Crystal record: Nb5TaC3N3 (P3m1)

Nb5TaC3N3 was built from Nb5MoC3N3 (P3m1; itself made from NbN by substitution) by replacing Mo by Ta.

The geometry is from r2SCAN (our DFT code, 500 eV cutoff) under symmetry constraints. Values from the hybrid HSE06 (our DFT code) follow a separate relaxation.

Computing times, on virtual CPUs of a shared AMD EPYC server
Method | k-points | One run
r2SCAN (our DFT code) | 13×13×2 | 70 s on 1 CPU
TPSS (VASP) | 13×13×2 | not given
HSE06 (our DFT code) | 12×12×2 | 56 s on 6 CPUs
One run is the wall time to compute the 12-atom cell from scratch, at fixed geometry with those k-points, plus any analysis of its bands, orbitals and charges, which differs between methods.

The formation energy's elemental references include diamond-cubic C. The resistivity is only the part that phonons cause in a perfect, ordered crystal, by the Boltzmann equation with harmonic phonons and no thermal expansion. In tests, half of 74 compounds measured 1.1 to 2 times r2SCAN's value, or 1.2 to 2.1 times PBEsol's, in part from their defects. A quarter measured more, carbides often several times as much, and a few about a third less than was computed. Spin-orbit coupling is left out, and can matter with Ta: in tests with Ta, W, Re, Ir and Pt, leaving it out put the resistivity 4 to 36% low. The mean over directions is the inverse of the mean conductivity, and is near a polycrystal's value. HSE06 tends to make a metal's bands too wide and its moments too large, so a GGA is often nearer to measurement.

The crystal is trigonal (P3m1). Its primitive cell in extended XYZ format, in Å:
12
Lattice="3.0285 0 0 -1.5143 2.6228 0 0 0 16.4575" pbc="T T T"
C 0 0 2.745
C 0 0 8.219
C 0 0 13.713
N 0 0 16.456
N 0 0 5.504
N 0 0 10.967
Nb 1.514 0.874 4.081
Nb 0 1.749 1.4
Nb 1.514 0.874 9.57
Nb 1.514 0.874 15.054
Nb 0 1.749 12.373
Ta 0 1.749 6.892

Method | Formation energy (eV/atom) | Volume per atom (Å³) | Resistivity from phonons at 300 K (mean over directions), in μΩ cm
r2SCAN | −0.974 | 10.89 | 30.6
HSE06 | −0.943 | 10.70 | n/a

It has no band gap in r2SCAN, and the states at the Fermi level are mainly Nb d. It has none in HSE06 either. PBEsol in our DFT code disagrees on the resistivity from phonons at 300 K (mean over directions), giving 22.5 μΩ cm.

At 0 K, r2SCAN finds no imaginary vibration in a supercell of 600 atoms.